Crystal record: Ga5SbP4As2 (Cm)

Ga5SbP4As2 was derived from Ga5AlP4As2 (Cm; itself made from GaP by substitution) by replacing Al by Sb.

Method
The geometry is from PBEsol (VASP, 450 eV cutoff) under symmetry constraints. Single-point runs followed with r2SCAN (GPAW). Values from the machine-learned potential PET-OMat-S follow a separate relaxation.

Computing times, on virtual CPUs of a shared server
Method | k-points | One run
PBEsol (VASP) | 9×5×9 | not given
r2SCAN (GPAW) | 9×5×9 | 26 min on 8 CPUs
PET-OMat-S | n/a | under 1 s on 1 CPU
One run is the wall time to compute the 12-atom cell from scratch, at fixed geometry with those k-points, plus any analysis of its bands, orbitals and charges, which differs between methods.

A machine-learned potential finds that this structure, once disturbed, distorts and gains at least 5 meV per atom. The formation energy's elemental references include orthorhombic P.

Properties
Property | Method and value
Band gap (eV) | PBEsol gives 0.00, r2SCAN gives 0.17
Formation energy (eV/atom) | PBEsol gives −0.184, PET-OMat-S gives −0.205
Volume per atom (Å³) | PBEsol gives 21.95, PET-OMat-S gives 23.11

It has no band gap in PBEsol.

Stability
At 0 K, PET-OMat-S finds it unstable against strain.

Structure
The crystal is monoclinic, Cm (No. 8), with a = 18.033 Å, b = 3.911 Å, c = 7.857 Å, β = 108.1°. Its sites are Sb 2a (0.9905, 0, 0.960); P 2a (0.1087, 0, 0.775), 2a (0.7557, 0, 0.604), 2a (0.4259, 0, 0.493), 2a (0.0765, 0, 0.291); Ga 2a (0.6815, 0, 0.803), 2a (0.3333, 0, 0.658), 2a (0.0057, 0, 0.508), 2a (0.6573, 0, 0.321), 2a (0.3268, 0, 0.216); As 2a (0.7439, 0, 0.133), 2a (0.3942, 0, 0.988). Sb has 2 As at 2.67 and 2 P at 2.58 to 2.93 Å.